Crystal record: ScZrNi4Ga2 (P-6m2)

ScZrNi4Ga2 was derived from LaZrNi4Ga2 (P-6m2) by replacing La by Sc.

Method
r2SCAN: meta-GGA DFT, gave the structure
HSE06: hybrid DFT, relaxed for itself
PBEsol: plane-wave DFT, relaxed for itself

Computing times, on virtual CPUs of a shared AMD EPYC server
Method | k-points | One run
r2SCAN | 11×11×4 | 70 s on 1 CPU
PBEsol | 11×11×4 | 56 s on 1 CPU
r2SCAN+rVV10 | 11×11×4 | 48 s on 1 CPU
HSE06 | 9×9×3 | 62 s on 4 CPUs
One run is the wall time to compute the 8-atom cell from scratch, at fixed geometry with those k-points, plus any analysis of its bands, orbitals and charges, which differs between methods.

The properties listed below are for a state with no moment on Ni. The resistivity is only the part that phonons cause in a perfect, ordered crystal, by the Boltzmann equation with harmonic phonons and no thermal expansion. In tests, half of 74 compounds measured 1.1 to 2 times r2SCAN's value, or 1.2 to 2.1 times PBEsol's, in part from their defects. A quarter measured more, carbides often several times as much, and a few about a third less than was computed. The mean over directions is the inverse of the mean conductivity, and is near a polycrystal's value. HSE06 tends to make a metal's bands too wide and its moments too large, so a GGA is often nearer to measurement. The density of states is a broadened average over interpolated bands, and can be 20% or more from the value at the Fermi level itself.

Structure
The crystal is hexagonal (P-6m2). Its primitive cell in POSCAR format:
ScZrNi4Ga2
1.0
4.0518 0 0
-2.0259 3.509 0
0 0 8.0527
Ni Ga Zr Sc
4 2 1 1
Direct
0 0 0.335
0 0 0.665
0.3333 0.6667 0.1699
0.3333 0.6667 0.8301
0.6667 0.3333 0.2449
0.6667 0.3333 0.7551
0.3333 0.6667 0.5
0 0 0

Properties
Property | r2SCAN | HSE06 | PBEsol
Formation energy (eV/atom) | −0.593 | −0.613 | −0.611
Volume per atom (Å³) | 14.31 | 14.37 | 14.08
Resistivity from phonons at 300 K (mean over directions), in μΩ cm | 27.1 | n/a | 26.9
Bulk modulus (GPa) | n/a | n/a | 151
Density of states at E_F (states/eV per atom) | 0.68 | 0.55 | 0.71

It has no band gap in r2SCAN. It has none in HSE06 either.

Stability
At 0 K, r2SCAN finds no imaginary vibration in a supercell of 256 atoms.